Relaxed structures: InN

Superlattices of InN and ScN were built with (001) interfaces. Each has n planes of In and then n of Sc, and n was varied. Each stands free: its atoms and lattice relaxed, so the two kinds of layer share one in-plane lattice. The two pure crystals are given unstrained, in the same structure.

InN (P42/mnm), relaxed in GAM (VASP):
{"group": "P4_2/mnm", "cell": {"a": 6.193, "c": 3.601}, "sites": [["In", "4f", 0.1824, 0.1824, 0], ["N", "4g", 0.1786, 0.8214, 0]]}

InN (P42/mnm), relaxed in LDA (Quantum ESPRESSO):
{"group": "P4_2/mnm", "cell": {"a": 5.983, "c": 3.502}, "sites": [["In", "4f", 0.1833, 0.1833, 0], ["N", "4g", 0.1787, 0.8214, 0]]}

ScInN2 (Cmmm), 1 + 1 superlattice, relaxed in HSE06 (VASP):
{"group": "Cmmm", "cell": {"a": 8.358, "b": 8.41, "c": 3.546}, "sites": [["In", "4j", 0, 0.3166, 0.5], ["N", "4h", 0.1862, 0.5, 0.5], ["N", "4i", 0, 0.1742, 0], ["Sc", "4g", 0.1827, 0, 0]]}

ScInN2 (Cmmm), 1 + 1 superlattice, relaxed in PBEsol (VASP):
{"group": "Cmmm", "cell": {"a": 8.324, "b": 8.384, "c": 3.547}, "sites": [["In", "4j", 0, 0.3158, 0.5], ["N", "4h", 0.1867, 0.5, 0.5], ["N", "4i", 0, 0.173, 0], ["Sc", "4g", 0.1834, 0, 0]]}

ScInN2 (Cmmm), 1 + 1 superlattice, relaxed in r2SCAN (VASP):
{"group": "Cmmm", "cell": {"a": 8.372, "b": 8.433, "c": 3.56}, "sites": [["In", "4j", 0, 0.3163, 0.5], ["N", "4h", 0.1864, 0.5, 0.5], ["N", "4i", 0, 0.1741, 0], ["Sc", "4g", 0.183, 0, 0]]}

ScInN2 (Cmmm), 1 + 1 superlattice, relaxed in GAM (VASP):
{"group": "Cmmm", "cell": {"a": 8.484, "b": 8.585, "c": 3.58}, "sites": [["In", "4j", 0, 0.3171, 0.5], ["N", "4h", 0.1875, 0.5, 0.5], ["N", "4i", 0, 0.1721, 0], ["Sc", "4g", 0.1818, 0, 0]]}

ScInN2 (Cmmm), 1 + 1 superlattice, relaxed in LDA (Quantum ESPRESSO):
{"group": "Cmmm", "cell": {"a": 8.223, "b": 8.284, "c": 3.517}, "sites": [["In", "4j", 0, 0.3151, 0.5], ["N", "4h", 0.1863, 0.5, 0.5], ["N", "4i", 0, 0.1734, 0], ["Sc", "4g", 0.1837, 0, 0]]}

ScInN2 (P-421m), 2 + 2 superlattice, relaxed in PBEsol (VASP):
{"group": "P-42_1m", "cell": {"a": 5.904, "c": 7.09}, "sites": [["In", "4e", 0.1859, 0.3141, 0.6283], ["N", "4e", 0.1752, 0.6752, 0.1174], ["N", "4e", 0.1858, 0.6858, 0.6304], ["Sc", "4e", 0.1811, 0.3189, 0.1235]]}

ScInN2 (P-421m), 2 + 2 superlattice, relaxed in r2SCAN (VASP):
{"group": "P-42_1m", "cell": {"a": 5.943, "c": 7.107}, "sites": [["In", "4e", 0.1852, 0.3148, 0.6277], ["N", "4e", 0.176, 0.676, 0.1182], ["N", "4e", 0.1852, 0.6852, 0.6301], ["Sc", "4e", 0.1808, 0.3192, 0.1238]]}

ScInN2 (P-421m), 2 + 2 superlattice, relaxed in GAM (VASP):
{"group": "P-42_1m", "cell": {"a": 6.037, "c": 7.148}, "sites": [["In", "4e", 0.1844, 0.3156, 0.6285], ["N", "4e", 0.1744, 0.6744, 0.1165], ["N", "4e", 0.1859, 0.6859, 0.6322], ["Sc", "4e", 0.1796, 0.3204, 0.1225]]}

ScN (P42/mnm), unstable to distortion according to a learned potential, relaxed in HSE06 (VASP):
{"group": "P4_2/mnm", "cell": {"a": 5.766, "c": 3.569}, "sites": [["N", "4g", 0.1817, 0.8183, 0], ["Sc", "4f", 0.1844, 0.1844, 0]]}

ScN (P42/mnm), unstable to distortion according to a learned potential, relaxed in GAM (VASP):
{"group": "P4_2/mnm", "cell": {"a": 5.85, "c": 3.567}, "sites": [["N", "4g", 0.1806, 0.8194, 0], ["Sc", "4f", 0.1832, 0.1832, 0]]}
